Monoclinic Li3Ni4SbO8 from first principles

The starting structure is Materials Project mp-754956.

VASP relaxed the atoms and the lattice in PBE+U, with PBE PAW potentials (Li_sv, O, Ni_pv, Sb), a 520 eV cutoff, Gaussian smearing of 0.05 eV, U = 6.2 eV on Ni d and 5×5×5 k-points along the computed cell's own vectors. r2SCAN was run once at that geometry, with no U, from the same starting spins. The spins are collinear and spin–orbit coupling is left out, so no moment has an orbital part. An atom's moment is the part within a sphere round it, so the atoms' moments needn't add up to the cell's. In a test, such moments on V to Ni lay typically 0.2 to 0.4 μB from measured ordered moments. In a test, a search of spin orders like the one below ended with antiparallel spins for three in four known antiferromagnets, and with parallel ones for seven in eight ferromagnets.

Computing times, on virtual CPUs of a shared server
Method | k-points | Work | Runs | Total CPU time
PBE+U (VASP) | 5×5×5 | 1 cell of 16 atoms, relaxed | 12 | 6.5 h
r2SCAN (VASP) | 5×5×5 | 1 cell of 16 atoms, fixed geometry | 1 | 79 min
A total includes any relaxation, mostly from another method's geometry, and further runs for band edges, spin states, other properties or references, whose cells and meshes can differ.

The PBE+U formation energy is against the pure elements, each relaxed by the same method but with no U on Ni. It includes the fitted corrections of Wang et al. (2021) that the Materials Project uses: −0.687 eV for each O and −2.541 eV for each Ni. In a test on known compounds, such values lay typically 0.05 eV per atom from measured enthalpies, and over 0.18 in one case of ten. It doesn't show whether the crystal is stable against other compounds.

The crystal is monoclinic (C2/m). Its 16-atom cell in fractional coordinates:
a, b, c = 5.956, 5.956, 6.055 Å; α, β, γ = 120.08°, 120.08°, 61.12°
Li 0.5 0 0
Li 0 0.5 0
Li 0 0 0.5
O 0.7397 0.7397 0.2442
O 0.7386 0.2645 0.7645
O 0.2645 0.7386 0.7645
O 0.2603 0.2603 0.7558
O 0.25 0.25 0.2661
O 0.2614 0.7355 0.2355
O 0.7355 0.2614 0.2355
O 0.75 0.75 0.7339
Ni 0 0 0
Ni 0 0.5 0.5
Ni 0.5 0 0.5
Ni 0.5 0.5 0.5
Sb 0.5 0.5 0

Spin moments in μB, in the same order of atoms:
PBE+U: 0.00 0.00 0.00 0.00 −0.03 0.03 0.00 0.00 −0.03 0.03 0.00 1.75 1.77 −1.77 −1.75 0.00
r2SCAN: 0.00 0.00 0.00 0.00 −0.05 0.05 0.00 0.00 −0.05 0.05 0.00 1.60 1.66 −1.66 −1.60 0.00

Net spin moment of the 16-atom cell: PBE+U gives 0.00 μB, r2SCAN gives 0.00 μB
Formation energy: PBE+U gives −1.721 eV/atom
Volume: PBE+U gives 9.56 Å³ per atom

In PBE+U the state given has antiparallel spins that cancel, and a gap at the computed k-points. Its spins started with sizes of 1 μB on Ni. The crystal was first relaxed from a start with parallel spins, and two other patterns of signs were then tried at that geometry. The lower lay 32 meV per atom of Ni below the first state, so it was relaxed in its turn and is the one given. The first had parallel spins, with a net moment of 8.00 μB for this cell. An order that wasn't tried may lie lower. The relaxation kept the symmetry of the atoms and their starting spins. Any distortions of under 0.02 Å were then averaged out.